Relaxed structures: SrZrGeO5

In SrZrGeO5, one Zr atom in 4 was replaced by Sn, Ta or Bi. All runs used one cell of 32 atoms, in which the atoms and the lattice relaxed.

SrZrGeO5 (C2/c), relaxed in vdW-DF3-opt2 (Quantum ESPRESSO):
{"group": "C2/c", "cell": {"a": 6.963, "b": 9.379, "c": 7.51, "beta": 113.09}, "sites": [["Ge", "4e", 0, 0.3181, 0.75], ["O", "4e", 0, 0.0766, 0.25], ["O", "8f", 0.1038, 0.2102, 0.6148], ["O", "8f", 0.1832, 0.4352, 0.9166], ["Sr", "4e", 0, 0.3314, 0.25], ["Zr", "4a", 0, 0, 0]]}

SrZrGeO5 (C2/c), relaxed in r2SCAN+rVV10 (our DFT code):
{"group": "C2/c", "cell": {"a": 6.938, "b": 9.349, "c": 7.484, "beta": 113.01}, "sites": [["Ge", "4e", 0, 0.3176, 0.75], ["O", "4e", 0, 0.0768, 0.25], ["O", "8f", 0.1037, 0.21, 0.616], ["O", "8f", 0.183, 0.4338, 0.9157], ["Sr", "4e", 0, 0.3322, 0.25], ["Zr", "4a", 0, 0, 0]]}

SrZrGeO5 (C2/c), relaxed in HSE06 (our DFT code):
{"group": "C2/c", "cell": {"a": 7.015, "b": 9.341, "c": 7.544, "beta": 113.6}, "sites": [["Ge", "4e", 0, 0.3183, 0.75], ["O", "4e", 0, 0.0739, 0.25], ["O", "8f", 0.099, 0.2108, 0.6146], ["O", "8f", 0.1853, 0.4355, 0.9094], ["Sr", "4e", 0, 0.3296, 0.25], ["Zr", "4a", 0, 0, 0]]}

Sn substituting for Zr in SrZrGeO5 (C2/c), 1 in 4, relaxed in r2SCAN (our DFT code):
{"group": "P-1", "cell": {"a": 6.964, "b": 8.291, "c": 8.373, "alpha": 68.22, "beta": 86.81, "gamma": 85.93}, "sites": [["Ge", "2i", 0.124, 0.059, 0.6909], ["Ge", "2i", 0.3717, 0.4445, 0.8082], ["O", "2i", 0.0203, 0.8596, 0.7328], ["O", "2i", 0.0498, 0.7654, 0.351], ["O", "2i", 0.1207, 0.4496, 0.3057], ["O", "2i", 0.206, 0.4074, 0.9835], ["O", "2i", 0.2243, 0.0297, 0.8895], ["O", "2i", 0.2759, 0.4694, 0.6087], ["O", "2i", 0.2922, 0.0957, 0.5183], ["O", "2i", 0.3768, 0.048, 0.2015], ["O", "2i", 0.4548, 0.731, 0.148], ["O", "2i", 0.4773, 0.6428, 0.7673], ["Sn", "1g", 0, 0.5, 0.5], ["Sr", "2i", 0.117, 0.7116, 0.0492], ["Sr", "2i", 0.3859, 0.7846, 0.4503], ["Zr", "1d", 0.5, 0, 0], ["Zr", "2i", 0.2499, 0.2496, 0.2511]]}

Sn substituting for Zr in SrZrGeO5 (C2/c), 1 in 4, relaxed in PBEsol (our DFT code):
{"group": "P-1", "cell": {"a": 6.941, "b": 8.267, "c": 8.366, "alpha": 68.13, "beta": 86.95, "gamma": 85.9}, "sites": [["Ge", "2i", 0.1233, 0.0589, 0.6912], ["Ge", "2i", 0.372, 0.4449, 0.8083], ["O", "2i", 0.0197, 0.8574, 0.7361], ["O", "2i", 0.054, 0.7655, 0.3499], ["O", "2i", 0.1189, 0.4493, 0.3043], ["O", "2i", 0.2053, 0.4084, 0.9842], ["O", "2i", 0.2238, 0.0309, 0.8912], ["O", "2i", 0.2796, 0.4669, 0.6065], ["O", "2i", 0.292, 0.0955, 0.5176], ["O", "2i", 0.3784, 0.0468, 0.2024], ["O", "2i", 0.4522, 0.7316, 0.1468], ["O", "2i", 0.4773, 0.6455, 0.7647], ["Sn", "1g", 0, 0.5, 0.5], ["Sr", "2i", 0.1155, 0.7122, 0.0502], ["Sr", "2i", 0.391, 0.782, 0.4476], ["Zr", "1d", 0.5, 0, 0], ["Zr", "2i", 0.2503, 0.2489, 0.2509]]}

Sn substituting for Zr in SrZrGeO5 (C2/c), 1 in 4, relaxed in r2SCAN+rVV10 (our DFT code):
{"group": "P-1", "cell": {"a": 6.911, "b": 8.239, "c": 8.382, "alpha": 68.26, "beta": 86.9, "gamma": 85.53}, "sites": [["Ge", "2i", 0.1243, 0.058, 0.6894], ["Ge", "2i", 0.3714, 0.4458, 0.8098], ["O", "2i", 0.0225, 0.8567, 0.734], ["O", "2i", 0.0526, 0.7655, 0.3547], ["O", "2i", 0.1215, 0.4516, 0.3053], ["O", "2i", 0.2053, 0.4093, 0.9843], ["O", "2i", 0.2214, 0.035, 0.8882], ["O", "2i", 0.2786, 0.464, 0.6105], ["O", "2i", 0.293, 0.094, 0.5176], ["O", "2i", 0.3761, 0.0454, 0.2021], ["O", "2i", 0.452, 0.7305, 0.1443], ["O", "2i", 0.4749, 0.6461, 0.7661], ["Sn", "1g", 0, 0.5, 0.5], ["Sr", "2i", 0.1112, 0.7161, 0.0515], ["Sr", "2i", 0.3918, 0.7796, 0.4481], ["Zr", "1d", 0.5, 0, 0], ["Zr", "2i", 0.2501, 0.2494, 0.2511]]}

Sn substituting for Zr in SrZrGeO5 (C2/c), 1 in 4, relaxed in HSE06 (our DFT code):
{"group": "P-1", "cell": {"a": 6.996, "b": 8.305, "c": 8.34, "alpha": 68.14, "beta": 86.86, "gamma": 86.34}, "sites": [["Ge", "2i", 0.124, 0.059, 0.6923], ["Ge", "2i", 0.3721, 0.444, 0.8068], ["O", "2i", 0.0179, 0.8612, 0.7331], ["O", "2i", 0.0464, 0.7655, 0.3479], ["O", "2i", 0.1205, 0.4478, 0.3064], ["O", "2i", 0.2075, 0.4063, 0.9831], ["O", "2i", 0.228, 0.0242, 0.8904], ["O", "2i", 0.2723, 0.4757, 0.6076], ["O", "2i", 0.2908, 0.0966, 0.5184], ["O", "2i", 0.3769, 0.0505, 0.2003], ["O", "2i", 0.458, 0.7316, 0.1509], ["O", "2i", 0.4804, 0.6406, 0.7669], ["Sn", "1g", 0, 0.5, 0.5], ["Sr", "2i", 0.121, 0.7078, 0.0486], ["Sr", "2i", 0.3804, 0.7895, 0.4517], ["Zr", "1d", 0.5, 0, 0], ["Zr", "2i", 0.2499, 0.2498, 0.2511]]}

Ta substituting for Zr in SrZrGeO5 (C2/c), 1 in 4, relaxed in r2SCAN (our DFT code):
{"group": "P-1", "cell": {"a": 6.978, "b": 8.303, "c": 8.37, "alpha": 68.38, "beta": 87.44, "gamma": 86.3}, "sites": [["Ge", "2i", 0.1292, 0.6944, 0.0623], ["Ge", "2i", 0.3719, 0.8056, 0.4376], ["O", "2i", 0.022, 0.728, 0.8646], ["O", "2i", 0.042, 0.3428, 0.7676], ["O", "2i", 0.1247, 0.2976, 0.4485], ["O", "2i", 0.1999, 0.9812, 0.3975], ["O", "2i", 0.2374, 0.8949, 0.0175], ["O", "2i", 0.2736, 0.6028, 0.4837], ["O", "2i", 0.2972, 0.5153, 0.0992], ["O", "2i", 0.3828, 0.1921, 0.0529], ["O", "2i", 0.4625, 0.15, 0.741], ["O", "2i", 0.4777, 0.779, 0.6347], ["Sr", "2i", 0.1394, 0.037, 0.7014], ["Sr", "2i", 0.3685, 0.4594, 0.7992], ["Ta", "1d", 0.5, 0, 0], ["Zr", "1g", 0, 0.5, 0.5], ["Zr", "2i", 0.2484, 0.2477, 0.2517]]}

Ta substituting for Zr in SrZrGeO5 (C2/c), 1 in 4, relaxed in PBEsol (our DFT code):
{"group": "P-1", "cell": {"a": 6.968, "b": 8.285, "c": 8.35, "alpha": 68.29, "beta": 87.58, "gamma": 86.47}, "sites": [["Ge", "2i", 0.1295, 0.6948, 0.0622], ["Ge", "2i", 0.3718, 0.8055, 0.438], ["O", "2i", 0.0218, 0.7299, 0.8624], ["O", "2i", 0.0432, 0.3418, 0.7667], ["O", "2i", 0.1249, 0.2979, 0.4484], ["O", "2i", 0.1985, 0.9822, 0.3986], ["O", "2i", 0.2387, 0.8983, 0.0146], ["O", "2i", 0.2734, 0.6004, 0.4858], ["O", "2i", 0.2989, 0.5147, 0.0979], ["O", "2i", 0.3823, 0.1922, 0.0527], ["O", "2i", 0.4611, 0.1497, 0.7428], ["O", "2i", 0.4782, 0.7778, 0.6372], ["Sr", "2i", 0.1387, 0.0378, 0.6995], ["Sr", "2i", 0.368, 0.4593, 0.8002], ["Ta", "1d", 0.5, 0, 0], ["Zr", "1g", 0, 0.5, 0.5], ["Zr", "2i", 0.2483, 0.2482, 0.2516]]}

Ta substituting for Zr in SrZrGeO5 (C2/c), 1 in 4, relaxed in vdW-DF3-opt2 (Quantum ESPRESSO):
{"group": "P-1", "cell": {"a": 6.946, "b": 8.271, "c": 8.418, "alpha": 68.43, "beta": 87.6, "gamma": 85.88}, "sites": [["Ge", "2i", 0.1294, 0.6965, 0.0636], ["Ge", "2i", 0.3724, 0.804, 0.4363], ["O", "2i", 0.0257, 0.7227, 0.8642], ["O", "2i", 0.0432, 0.3399, 0.766], ["O", "2i", 0.1251, 0.2958, 0.4487], ["O", "2i", 0.1955, 0.9818, 0.3938], ["O", "2i", 0.2361, 0.902, 0.0124], ["O", "2i", 0.276, 0.5974, 0.4878], ["O", "2i", 0.3022, 0.5151, 0.1023], ["O", "2i", 0.3833, 0.1939, 0.0527], ["O", "2i", 0.4608, 0.1518, 0.7441], ["O", "2i", 0.4737, 0.7848, 0.6355], ["Sr", "2i", 0.1463, 0.0314, 0.6964], ["Sr", "2i", 0.3605, 0.4647, 0.8031], ["Ta", "1d", 0.5, 0, 0], ["Zr", "1g", 0, 0.5, 0.5], ["Zr", "2i", 0.2485, 0.2483, 0.2514]]}

Ta substituting for Zr in SrZrGeO5 (C2/c), 1 in 4, relaxed in r2SCAN+rVV10 (our DFT code):
{"group": "P-1", "cell": {"a": 6.925, "b": 8.248, "c": 8.377, "alpha": 68.47, "beta": 87.54, "gamma": 85.85}, "sites": [["Ge", "2i", 0.1291, 0.6957, 0.0639], ["Ge", "2i", 0.3721, 0.8043, 0.4361], ["O", "2i", 0.0252, 0.7227, 0.8657], ["O", "2i", 0.0428, 0.3413, 0.767], ["O", "2i", 0.1243, 0.2952, 0.4494], ["O", "2i", 0.1969, 0.9809, 0.3939], ["O", "2i", 0.235, 0.8981, 0.0166], ["O", "2i", 0.2759, 0.5996, 0.4851], ["O", "2i", 0.3001, 0.5155, 0.1028], ["O", "2i", 0.3838, 0.1945, 0.0525], ["O", "2i", 0.4619, 0.1518, 0.7417], ["O", "2i", 0.4745, 0.7842, 0.6335], ["Sr", "2i", 0.1455, 0.0319, 0.6991], ["Sr", "2i", 0.3624, 0.4643, 0.8017], ["Ta", "1d", 0.5, 0, 0], ["Zr", "1g", 0, 0.5, 0.5], ["Zr", "2i", 0.2484, 0.2477, 0.2517]]}

Ta substituting for Zr in SrZrGeO5 (C2/c), 1 in 4, relaxed in HSE06 (our DFT code):
{"group": "P-1", "cell": {"a": 7.014, "b": 8.311, "c": 8.339, "alpha": 68.33, "beta": 87.63, "gamma": 86.58}, "sites": [["Ge", "2i", 0.1287, 0.6938, 0.0615], ["Ge", "2i", 0.3718, 0.8052, 0.4389], ["O", "2i", 0.0184, 0.7329, 0.8641], ["O", "2i", 0.0407, 0.3439, 0.7676], ["O", "2i", 0.1245, 0.2993, 0.4476], ["O", "2i", 0.2035, 0.9812, 0.4003], ["O", "2i", 0.2392, 0.892, 0.0183], ["O", "2i", 0.2702, 0.6042, 0.4852], ["O", "2i", 0.2934, 0.5147, 0.0973], ["O", "2i", 0.3824, 0.1904, 0.0542], ["O", "2i", 0.4639, 0.1509, 0.7395], ["O", "2i", 0.4817, 0.7735, 0.6352], ["Sr", "2i", 0.1357, 0.0412, 0.7034], ["Sr", "2i", 0.3725, 0.4559, 0.799], ["Ta", "1d", 0.5, 0, 0], ["Zr", "1g", 0, 0.5, 0.5], ["Zr", "2i", 0.2483, 0.2472, 0.2523]]}

Bi substituting for Zr in SrZrGeO5 (C2/c), 1 in 4, spin-polarized, relaxed in r2SCAN (our DFT code):
{"group": "P-1", "cell": {"a": 7.006, "b": 8.403, "c": 8.441, "alpha": 68.15, "beta": 86.48, "gamma": 86.43}, "sites": [["Bi", "1g", 0, 0.5, 0.5], ["Ge", "2i", 0.1204, 0.0568, 0.694], ["Ge", "2i", 0.3798, 0.4418, 0.8117], ["O", "2i", 0.0198, 0.8585, 0.7336], ["O", "2i", 0.0592, 0.7789, 0.3366], ["O", "2i", 0.1213, 0.4499, 0.2877], ["O", "2i", 0.2098, 0.4003, 0.9829], ["O", "2i", 0.2303, 0.0259, 0.8869], ["O", "2i", 0.2851, 0.1046, 0.5176], ["O", "2i", 0.2983, 0.4618, 0.6106], ["O", "2i", 0.3777, 0.0445, 0.2031], ["O", "2i", 0.451, 0.7329, 0.1416], ["O", "2i", 0.4779, 0.6422, 0.7699], ["Sr", "2i", 0.1229, 0.7092, 0.0396], ["Sr", "2i", 0.4003, 0.7756, 0.4444], ["Zr", "1d", 0.5, 0, 0], ["Zr", "2i", 0.2529, 0.2434, 0.2504]]}

Bi substituting for Zr in SrZrGeO5 (C2/c), 1 in 4, spin-polarized, relaxed in PBEsol (our DFT code):
{"group": "P-1", "cell": {"a": 6.984, "b": 8.384, "c": 8.429, "alpha": 68.03, "beta": 86.65, "gamma": 86.41}, "sites": [["Bi", "1g", 0, 0.5, 0.5], ["Ge", "2i", 0.1191, 0.0573, 0.6947], ["Ge", "2i", 0.3795, 0.4425, 0.8118], ["O", "2i", 0.0187, 0.8573, 0.7357], ["O", "2i", 0.0632, 0.7779, 0.3353], ["O", "2i", 0.12, 0.4495, 0.2864], ["O", "2i", 0.2089, 0.4014, 0.9838], ["O", "2i", 0.2296, 0.0263, 0.8892], ["O", "2i", 0.2848, 0.1063, 0.5175], ["O", "2i", 0.3006, 0.4602, 0.6086], ["O", "2i", 0.3791, 0.0433, 0.2041], ["O", "2i", 0.4493, 0.7334, 0.1408], ["O", "2i", 0.4775, 0.6449, 0.7671], ["Sr", "2i", 0.1222, 0.709, 0.0401], ["Sr", "2i", 0.4053, 0.7727, 0.4413], ["Zr", "1d", 0.5, 0, 0], ["Zr", "2i", 0.2535, 0.2429, 0.2509]]}

Bi substituting for Zr in SrZrGeO5 (C2/c), 1 in 4, spin-polarized, relaxed in r2SCAN+rVV10 (our DFT code):
{"group": "P-1", "cell": {"a": 6.961, "b": 8.364, "c": 8.423, "alpha": 68.28, "beta": 86.4, "gamma": 86.2}, "sites": [["Bi", "1g", 0, 0.5, 0.5], ["Ge", "2i", 0.1208, 0.0563, 0.6934], ["Ge", "2i", 0.3795, 0.4422, 0.8122], ["O", "2i", 0.022, 0.8569, 0.7322], ["O", "2i", 0.0607, 0.779, 0.338], ["O", "2i", 0.1224, 0.4518, 0.2869], ["O", "2i", 0.2085, 0.4006, 0.9834], ["O", "2i", 0.2277, 0.0284, 0.8874], ["O", "2i", 0.2869, 0.1038, 0.5173], ["O", "2i", 0.2996, 0.4595, 0.6108], ["O", "2i", 0.3777, 0.043, 0.2042], ["O", "2i", 0.4494, 0.7329, 0.1403], ["O", "2i", 0.4754, 0.6439, 0.7705], ["Sr", "2i", 0.1205, 0.7117, 0.0401], ["Sr", "2i", 0.4003, 0.7747, 0.4453], ["Zr", "1d", 0.5, 0, 0], ["Zr", "2i", 0.2532, 0.2437, 0.2503]]}

Bi substituting for Zr in SrZrGeO5 (C2/c), 1 in 4, spin-polarized, relaxed in HSE06 (our DFT code):
{"group": "P-1", "cell": {"a": 7.033, "b": 8.405, "c": 8.423, "alpha": 68.02, "beta": 86.59, "gamma": 86.68}, "sites": [["Bi", "1g", 0, 0.5, 0.5], ["Ge", "2i", 0.1207, 0.0564, 0.6946], ["Ge", "2i", 0.3802, 0.4419, 0.8108], ["O", "2i", 0.0177, 0.859, 0.7356], ["O", "2i", 0.0558, 0.7785, 0.336], ["O", "2i", 0.1208, 0.4485, 0.2894], ["O", "2i", 0.2116, 0.4003, 0.9826], ["O", "2i", 0.2336, 0.0224, 0.8865], ["O", "2i", 0.2838, 0.1041, 0.5173], ["O", "2i", 0.2948, 0.4665, 0.6101], ["O", "2i", 0.3772, 0.0466, 0.2015], ["O", "2i", 0.4531, 0.7333, 0.1436], ["O", "2i", 0.4815, 0.6407, 0.769], ["Sr", "2i", 0.1248, 0.707, 0.0403], ["Sr", "2i", 0.3983, 0.7786, 0.4444], ["Zr", "1d", 0.5, 0, 0], ["Zr", "2i", 0.2524, 0.2436, 0.25]]}
